Relaxed structures: YCo2Ge2

Films of YCo2Ge2 with (100) faces were cut to different thicknesses. Each has the bulk's composition, and bare surfaces. Indices refer to the conventional cell of the ordered crystal (I4/mmm). The in-plane lattice was held at the bulk's, and all atoms relaxed.

The (100) surface of YCo2Ge2 (I4/mmm), 3.9 Å film, relaxed in PBEsol (Quantum ESPRESSO):
10
Lattice="3.8993 0 0 0 10.0166 0 0 0 14.9516" pbc="T T F"
Ge 1.95 1.37 6.088
Ge 1.95 8.647 6.088
Co 0 2.391 6.845
Co 0 7.626 6.845
Y 1.95 5.008 7.014
Y 0 0 7.937
Co 1.95 2.617 8.106
Co 1.95 7.399 8.106
Ge 0 3.638 8.864
Ge 0 6.378 8.864

The (100) surface of YCo2Ge2 (I4/mmm), 5.9 Å film, relaxed in PBEsol (Quantum ESPRESSO):
15
Lattice="3.8993 0 0 0 10.0166 0 0 0 16.9033" pbc="T T F"
Ge 1.95 1.335 6.381
Ge 1.95 8.681 6.381
Y 1.95 5.008 6.564
Co 0 2.457 6.652
Co 0 7.559 6.652
Y 0 0 8.452
Co 1.95 2.521 8.452
Ge 0 3.757 8.452
Ge 0 6.259 8.452
Co 1.95 7.496 8.452
Co 0 2.457 10.251
Y 1.95 5.008 10.339
Co 0 7.559 10.251
Ge 1.95 1.335 10.523
Ge 1.95 8.681 10.523

The (100) surface of YCo2Ge2 (I4/mmm), 7.8 Å film, relaxed in PBEsol (Quantum ESPRESSO):
20
Lattice="3.8993 0 0 0 10.0166 0 0 0 18.8549" pbc="T T F"
Ge 1.95 1.426 6.288
Ge 1.95 8.59 6.288
Co 0 2.528 6.692
Y 1.95 5.008 6.669
Co 0 7.488 6.692
Y 0 0 8.191
Co 1.95 2.539 8.395
Co 1.95 7.477 8.395
Ge 0 3.75 8.59
Ge 0 6.267 8.59
Ge 1.95 1.258 10.265
Ge 1.95 8.758 10.265
Co 0 2.469 10.46
Co 0 7.548 10.46
Y 1.95 5.008 10.664
Y 0 0 12.186
Co 1.95 2.48 12.163
Co 1.95 7.536 12.163
Ge 0 3.582 12.567
Ge 0 6.435 12.567
